WMoMnB2 (Cmmm)

WMoMnB2 was derived from WMoFeB2 (Cmmm; itself made from Mo2MnB2 by substitution) by replacing Fe by Mn.

Method
VASP relaxed the cell in PBEsol, with PBE PAW potentials (B, Mn_pv, Mo_sv, W_sv), a 520 eV cutoff, Gaussian smearing of 0.1 eV. A copy was also relaxed with the machine-learned potential SevenNet-l3i5.

Computing times, on virtual CPUs of a shared server
Method | k-points | One run
PBEsol (VASP) | 5×5×10 | 2.8 min on 8 CPUs
SevenNet-l3i5 | n/a | 1.2 s on 1 CPU
One run is the wall time to compute the 10-atom cell from scratch, at fixed geometry with those k-points, plus any analysis of its bands, orbitals and charges, which differs between methods.

The density of states is a broadened average over interpolated bands, and can be 20% or more from the value at the Fermi level itself. The formation energy's elemental references include antiferromagnetic fcc Mn. The spins were started parallel, and another order may lie lower.

Properties
Property | PBEsol | SevenNet-l3i5
Formation energy (eV/atom) | −0.489 | −0.451
Spin moment per atom (μB) | 0.40 | n/a
Volume per atom (Å³) | 10.38 | 10.63
Bulk modulus (GPa) | n/a | 302
Density of states at E_F (states/eV per atom) | 0.50 | n/a

It has no band gap in PBEsol, and the states at the Fermi level are mainly Mn d and Mo d.

Stability
At 0 K, SevenNet-l3i5 finds no imaginary vibration in a supercell of 20 atoms.

Structure
The crystal is orthorhombic (Cmmm). Its primitive cell in extended XYZ format, in Å:
10
Lattice="4.0643 -4.0568 0 4.0643 4.0568 0 0 0 3.1476" pbc="T T T"
B 4.064 0.929 0
B 4.064 -0.929 0
B 0.929 0 0
B 7.2 0 0
Mn 2.032 -2.028 0
Mn 2.032 2.028 0
Mo 4.064 -2.616 1.574
Mo 4.064 2.616 1.574
W 5.513 0 1.574
W 2.616 0 1.574